Relaxed structures: Li3SbTe4

The Li and Sb atoms of Li3SbTe4 were arranged in different patterns on the sites that they share. All patterns used one cell of 16 atoms with 8 of these sites, and the atoms and the lattice relaxed.

Li3SbTe4 (Fmm2), relaxed in PBE (VASP):
{"group": "Fmm2", "cell": {"a": 9.261, "b": 9.267, "c": 12.225}, "sites": [["Li", "4a", 0, 0, 0.4999], ["Li", "8b", 0.25, 0.25, 0.2499], ["Sb", "4a", 0, 0, 0], ["Te", "8c", 0, 0.2432, 0.8677], ["Te", "8d", 0.2433, 0, 0.1324]]}

Li3SbTe4 (Amm2), relaxed in PBE (VASP):
{"group": "Amm2", "cell": {"a": 6.082, "b": 6.327, "c": 10.766}, "sites": [["Li", "2b", 0.5, 0, 0.4374], ["Li", "4d", 0, 0.25, 0.6876], ["Sb", "2b", 0.5, 0, 0.9376], ["Te", "2a", 0, 0, 0.4375], ["Te", "2a", 0, 0, 0.9375], ["Te", "4e", 0.5, 0.2499, 0.6874]]}

Li3SbTe4 (Pmm2), relaxed in PBE (VASP):
{"group": "Pmm2", "cell": {"a": 4.596, "b": 9.207, "c": 6.244}, "sites": [["Li", "1d", 0.5, 0.5, 0.4595], ["Li", "2g", 0, 0.2443, 0.0034], ["Sb", "1c", 0.5, 0, 0.5405], ["Te", "1a", 0, 0, 0.2597], ["Te", "1b", 0, 0.5, 0.1884], ["Te", "2h", 0.5, 0.2575, 0.7726]]}
